Relaxed structures: BaMgAg

Films of BaMgAg with (100) faces were cut to different thicknesses. Each has the bulk's composition, and bare surfaces. Indices refer to the conventional cell of the ordered crystal (I4/mmm). The in-plane lattice was held at the bulk's, and all atoms relaxed.

BaMgAg (I4/mmm), relaxed in r2SCAN (our DFT code):
{"group": "I4/mmm", "cell": {"a": 4.752, "c": 16.892}, "sites": [["Ag", "4e", 0, 0, 0.4013], ["Ba", "4e", 0, 0, 0.1687], ["Mg", "4c", 0, 0.5, 0]]}

BaMgAg (I4/mmm), relaxed in PBEsol (our DFT code):
{"group": "I4/mmm", "cell": {"a": 4.704, "c": 16.357}, "sites": [["Ag", "4e", 0, 0, 0.3997], ["Ba", "4e", 0, 0, 0.1714], ["Mg", "4c", 0, 0.5, 0]]}

BaMgAg (I4/mmm), relaxed in N12 (VASP):
{"group": "I4/mmm", "cell": {"a": 4.739, "c": 16.891}, "sites": [["Ag", "4e", 0, 0, 0.4041], ["Ba", "4e", 0, 0, 0.1702], ["Mg", "4c", 0, 0.5, 0]]}

BaMgAg (I4/mmm), relaxed in r2SCAN+SOC (our DFT code):
{"group": "I4/mmm", "cell": {"a": 4.75, "c": 16.883}, "sites": [["Ag", "4e", 0, 0, 0.4014], ["Ba", "4e", 0, 0, 0.1687], ["Mg", "4c", 0, 0.5, 0]]}

The (100) surface of BaMgAg (I4/mmm), 4.7 Å film, relaxed in r2SCAN (our DFT code):
12
Lattice="16.9015 0 0 0 4.7516 0 0 0 15.3513" pbc="T T F"
Mg 8.451 0 5.987
Ba 5.214 2.376 6.13
Ba 11.688 2.376 6.13
Mg 0 0 7.171
Ag 1.78 2.376 7.32
Ag 15.121 2.376 7.32
Ag 6.671 0 8.032
Ag 10.231 0 8.032
Mg 8.451 2.376 8.18
Ba 3.237 0 9.221
Ba 13.665 0 9.221
Mg 0 2.376 9.364

The (100) surface of BaMgAg (I4/mmm), 4.7 Å film, relaxed in PBEsol (our DFT code):
12
Lattice="16.3618 0 0 0 4.7033 0 0 0 15.3513" pbc="T T F"
Mg 8.181 0 5.876
Ba 4.987 2.352 6.14
Ba 11.375 2.352 6.14
Mg 0 0 7.196
Ag 1.704 2.352 7.375
Ag 14.657 2.352 7.375
Ag 6.476 0 7.977
Ag 9.885 0 7.977
Mg 8.181 2.352 8.156
Ba 3.194 0 9.212
Ba 13.168 0 9.212
Mg 0 2.352 9.476

The (100) surface of BaMgAg (I4/mmm), 4.7 Å film, relaxed in N12 (VASP):
12
Lattice="16.9038 0 0 0 4.735 0 0 0 15.3513" pbc="T T F"
Ba 5.378 2.367 6.232
Ba 11.526 2.367 6.232
Mg 8.452 0 6.295
Mg 0 0 6.974
Ag 1.782 2.367 6.963
Ag 15.122 2.367 6.963
Ag 6.67 0 8.388
Ag 10.234 0 8.388
Mg 8.452 2.367 8.377
Ba 3.074 0 9.12
Ba 13.83 0 9.12
Mg 0 2.367 9.056

The (100) surface of BaMgAg (I4/mmm), 4.7 Å film, relaxed in r2SCAN+SOC (our DFT code):
12
Lattice="16.8853 0 0 0 4.7503 0 0 0 15.3513" pbc="T T F"
Mg 8.443 0 5.986
Ba 5.206 2.375 6.13
Ba 11.679 2.375 6.13
Mg 0 0 7.17
Ag 1.778 2.375 7.321
Ag 15.107 2.375 7.321
Ag 6.665 0 8.03
Ag 10.221 0 8.03
Mg 8.443 2.375 8.182
Ba 3.236 0 9.221
Ba 13.649 0 9.221
Mg 0 2.375 9.365

The (100) surface of BaMgAg (I4/mmm), 7.1 Å film, relaxed in r2SCAN (our DFT code):
18
Lattice="16.9015 0 0 0 4.7516 0 0 0 17.7026" pbc="T T F"
Ba 5.529 2.376 6.438
Ba 11.372 2.376 6.438
Mg 0 0 6.535
Ag 1.618 2.376 6.611
Ag 15.283 2.376 6.611
Mg 8.451 0 6.849
Ba 2.832 0 8.851
Ag 6.458 0 8.851
Ag 10.444 0 8.851
Ba 14.069 0 8.851
Mg 0 2.376 8.851
Mg 8.451 2.376 8.851
Mg 8.451 0 10.854
Ag 1.618 2.376 11.091
Ag 15.283 2.376 11.091
Mg 0 0 11.168
Ba 5.529 2.376 11.264
Ba 11.372 2.376 11.264

The (100) surface of BaMgAg (I4/mmm), 7.1 Å film, relaxed in PBEsol (our DFT code):
18
Lattice="16.3618 0 0 0 4.7033 0 0 0 17.7026" pbc="T T F"
Mg 0 0 6.466
Ba 5.27 2.352 6.494
Ba 11.092 2.352 6.494
Ag 1.583 2.352 6.619
Ag 14.779 2.352 6.619
Mg 8.181 0 6.812
Ba 2.737 0 8.851
Ag 6.241 0 8.851
Ag 10.121 0 8.851
Ba 13.624 0 8.851
Mg 0 2.352 8.851
Mg 8.181 2.352 8.851
Mg 8.181 0 10.89
Ag 1.583 2.352 11.084
Ag 14.779 2.352 11.084
Mg 0 0 11.237
Ba 5.27 2.352 11.209
Ba 11.092 2.352 11.209

The (100) surface of BaMgAg (I4/mmm), 7.1 Å film, relaxed in N12 (VASP):
18
Lattice="16.9038 0 0 0 4.735 0 0 0 17.7026" pbc="T T F"
Ba 5.541 2.367 6.431
Ba 11.363 2.367 6.431
Mg 0 0 6.62
Ag 1.611 2.367 6.569
Ag 15.293 2.367 6.569
Mg 8.452 0 6.836
Ba 2.87 0 8.851
Ag 6.506 0 8.851
Ag 10.397 0 8.851
Ba 14.034 0 8.851
Mg 0 2.367 8.851
Mg 8.452 2.367 8.851
Mg 8.452 0 10.867
Mg 0 0 11.082
Ag 1.611 2.367 11.134
Ag 15.293 2.367 11.134
Ba 5.541 2.367 11.272
Ba 11.363 2.367 11.272

The (100) surface of BaMgAg (I4/mmm), 7.1 Å film, relaxed in r2SCAN+SOC (our DFT code):
18
Lattice="16.8853 0 0 0 4.7503 0 0 0 17.7026" pbc="T T F"
Ba 5.521 2.375 6.438
Ba 11.364 2.375 6.438
Mg 0 0 6.531
Ag 1.615 2.375 6.612
Ag 15.27 2.375 6.612
Mg 8.443 0 6.849
Ba 2.829 0 8.851
Ag 6.452 0 8.851
Ag 10.433 0 8.851
Ba 14.056 0 8.851
Mg 0 2.375 8.851
Mg 8.443 2.375 8.851
Mg 8.443 0 10.854
Ag 1.615 2.375 11.091
Ag 15.27 2.375 11.091
Mg 0 0 11.172
Ba 5.521 2.375 11.265
Ba 11.364 2.375 11.265

The (100) surface of BaMgAg (I4/mmm), 9.4 Å film, relaxed in r2SCAN (our DFT code):
24
Lattice="16.9015 0 0 0 4.7516 0 0 0 20.0539" pbc="T T F"
Ba 5.363 2.376 6.323
Ba 11.538 2.376 6.323
Mg 8.451 0 6.516
Mg 0 0 6.696
Ag 1.519 2.376 6.936
Ag 15.382 2.376 6.936
Ag 6.527 0 8.547
Ag 10.374 0 8.547
Mg 8.451 2.376 8.601
Ba 2.837 0 9.019
Ba 14.065 0 9.019
Mg 0 2.376 9.342
Mg 8.451 0 10.712
Ba 5.614 2.376 11.035
Ba 11.288 2.376 11.035
Mg 0 0 11.453
Ag 1.924 2.376 11.507
Ag 14.978 2.376 11.507
Ag 6.932 0 13.118
Ag 9.97 0 13.118
Mg 8.451 2.376 13.358
Mg 0 2.376 13.538
Ba 3.087 0 13.731
Ba 13.814 0 13.731

The (100) surface of BaMgAg (I4/mmm), 9.4 Å film, relaxed in PBEsol (our DFT code):
24
Lattice="16.3618 0 0 0 4.7033 0 0 0 20.0539" pbc="T T F"
Ba 5.113 2.352 6.379
Ba 11.249 2.352 6.379
Mg 8.181 0 6.475
Mg 0 0 6.679
Ag 1.497 2.352 6.976
Ag 14.864 2.352 6.976
Ag 6.303 0 8.54
Ag 10.059 0 8.54
Mg 8.181 2.352 8.575
Ba 2.764 0 9.05
Ba 13.598 0 9.05
Mg 0 2.352 9.353
Mg 8.181 0 10.701
Ba 5.417 2.352 11.004
Ba 10.945 2.352 11.004
Mg 0 0 11.479
Ag 1.878 2.352 11.514
Ag 14.484 2.352 11.514
Ag 6.683 0 13.078
Ag 9.678 0 13.078
Mg 8.181 2.352 13.375
Mg 0 2.352 13.579
Ba 3.068 0 13.675
Ba 13.294 0 13.675

The (100) surface of BaMgAg (I4/mmm), 9.4 Å film, relaxed in N12 (VASP):
24
Lattice="16.9038 0 0 0 4.735 0 0 0 20.0539" pbc="T T F"
Ba 5.468 2.367 6.349
Ba 11.436 2.367 6.349
Mg 8.452 0 6.569
Mg 0 0 6.748
Ag 1.542 2.367 6.79
Ag 15.362 2.367 6.79
Ag 6.602 0 8.665
Ag 10.302 0 8.665
Mg 8.452 2.367 8.714
Ba 2.884 0 8.968
Ba 14.02 0 8.968
Mg 0 2.367 9.191
Mg 8.452 0 10.863
Ba 5.568 2.367 11.086
Ba 11.335 2.367 11.086
Mg 0 0 11.34
Ag 1.85 2.367 11.389
Ag 15.053 2.367 11.389
Ag 6.91 0 13.264
Ag 9.994 0 13.264
Mg 8.452 2.367 13.306
Mg 0 2.367 13.485
Ba 2.984 0 13.704
Ba 13.92 0 13.704

The (100) surface of BaMgAg (I4/mmm), 9.4 Å film, relaxed in r2SCAN+SOC (our DFT code):
24
Lattice="16.8853 0 0 0 4.7503 0 0 0 20.0539" pbc="T T F"
Ba 5.356 2.375 6.323
Ba 11.53 2.375 6.323
Mg 8.443 0 6.516
Mg 0 0 6.691
Ag 1.516 2.375 6.937
Ag 15.369 2.375 6.937
Ag 6.521 0 8.548
Ag 10.364 0 8.548
Mg 8.443 2.375 8.601
Ba 2.835 0 9.018
Ba 14.05 0 9.018
Mg 0 2.375 9.343
Mg 8.443 0 10.711
Ba 5.607 2.375 11.036
Ba 11.278 2.375 11.036
Mg 0 0 11.453
Ag 1.922 2.375 11.506
Ag 14.964 2.375 11.506
Ag 6.926 0 13.117
Ag 9.959 0 13.117
Mg 8.443 2.375 13.363
Mg 0 2.375 13.538
Ba 3.087 0 13.731
Ba 13.798 0 13.731

The (100) surface of BaMgAg (I4/mmm), 11.8 Å film, relaxed in r2SCAN (our DFT code):
30
Lattice="16.9015 0 0 0 4.7516 0 0 0 22.4052" pbc="T T F"
Ba 5.536 2.376 6.423
Ba 11.365 2.376 6.423
Mg 0 0 6.529
Mg 8.451 0 6.74
Ag 1.588 2.376 6.691
Ag 15.313 2.376 6.691
Ba 2.86 0 8.843
Ag 6.611 0 8.816
Ag 10.291 0 8.816
Ba 14.041 0 8.843
Mg 8.451 2.376 8.917
Mg 0 2.376 8.969
Mg 0 0 11.203
Mg 8.451 0 11.203
Ag 1.76 2.376 11.203
Ba 5.556 2.376 11.203
Ba 11.346 2.376 11.203
Ag 15.141 2.376 11.203
Mg 0 2.376 13.436
Mg 8.451 2.376 13.489
Ba 2.86 0 13.562
Ag 6.611 0 13.589
Ag 10.291 0 13.589
Ba 14.041 0 13.562
Mg 8.451 0 15.665
Ag 1.588 2.376 15.714
Ag 15.313 2.376 15.714
Mg 0 0 15.876
Ba 5.536 2.376 15.982
Ba 11.365 2.376 15.982

The (100) surface of BaMgAg (I4/mmm), 11.8 Å film, relaxed in PBEsol (our DFT code):
30
Lattice="16.3618 0 0 0 4.7033 0 0 0 22.4052" pbc="T T F"
Mg 0 0 6.529
Ba 5.291 2.352 6.486
Ba 11.071 2.352 6.486
Mg 8.181 0 6.694
Ag 1.578 2.352 6.735
Ag 14.784 2.352 6.735
Ag 6.399 0 8.829
Ag 9.962 0 8.829
Ba 2.807 0 8.872
Ba 13.554 0 8.872
Mg 8.181 2.352 8.902
Mg 0 2.352 8.985
Mg 0 0 11.203
Mg 8.181 0 11.203
Ag 1.734 2.352 11.203
Ba 5.357 2.352 11.203
Ba 11.005 2.352 11.203
Ag 14.628 2.352 11.203
Mg 0 2.352 13.42
Ba 2.807 0 13.533
Ba 13.554 0 13.533
Mg 8.181 2.352 13.503
Ag 6.399 0 13.576
Ag 9.962 0 13.576
Mg 8.181 0 15.711
Ag 1.578 2.352 15.67
Ag 14.784 2.352 15.67
Mg 0 0 15.876
Ba 5.291 2.352 15.919
Ba 11.071 2.352 15.919

The (100) surface of BaMgAg (I4/mmm), 11.8 Å film, relaxed in N12 (VASP):
30
Lattice="16.9038 0 0 0 4.735 0 0 0 22.4052" pbc="T T F"
Ba 5.575 2.367 6.428
Ba 11.329 2.367 6.428
Mg 0 0 6.629
Ag 1.602 2.367 6.636
Ag 15.302 2.367 6.636
Mg 8.452 0 6.733
Ba 2.903 0 8.854
Ag 6.662 0 8.854
Ag 10.242 0 8.854
Ba 14.001 0 8.854
Mg 0 2.367 8.933
Mg 8.452 2.367 8.917
Mg 0 0 11.203
Mg 8.452 0 11.203
Ag 1.714 2.367 11.203
Ba 5.54 2.367 11.203
Ba 11.364 2.367 11.203
Ag 15.19 2.367 11.203
Mg 0 2.367 13.473
Mg 8.452 2.367 13.488
Ba 2.903 0 13.551
Ag 6.662 0 13.551
Ag 10.242 0 13.551
Ba 14.001 0 13.551
Mg 8.452 0 15.672
Mg 0 0 15.777
Ag 1.602 2.367 15.769
Ag 15.302 2.367 15.769
Ba 5.575 2.367 15.978
Ba 11.329 2.367 15.978

The (100) surface of BaMgAg (I4/mmm), 11.8 Å film, relaxed in r2SCAN+SOC (our DFT code):
30
Lattice="16.8853 0 0 0 4.7503 0 0 0 22.4052" pbc="T T F"
Ba 5.528 2.375 6.423
Ba 11.357 2.375 6.423
Mg 0 0 6.528
Mg 8.443 0 6.738
Ag 1.586 2.375 6.693
Ag 15.299 2.375 6.693
Ba 2.859 0 8.844
Ag 6.606 0 8.816
Ag 10.28 0 8.816
Ba 14.026 0 8.844
Mg 8.443 2.375 8.915
Mg 0 2.375 8.97
Mg 0 0 11.203
Mg 8.443 0 11.203
Ag 1.758 2.375 11.203
Ba 5.55 2.375 11.203
Ba 11.335 2.375 11.203
Ag 15.128 2.375 11.203
Mg 0 2.375 13.435
Mg 8.443 2.375 13.49
Ba 2.859 0 13.561
Ag 6.606 0 13.589
Ag 10.28 0 13.589
Ba 14.026 0 13.561
Mg 8.443 0 15.667
Ag 1.586 2.375 15.712
Ag 15.299 2.375 15.712
Mg 0 0 15.878
Ba 5.528 2.375 15.983
Ba 11.357 2.375 15.983
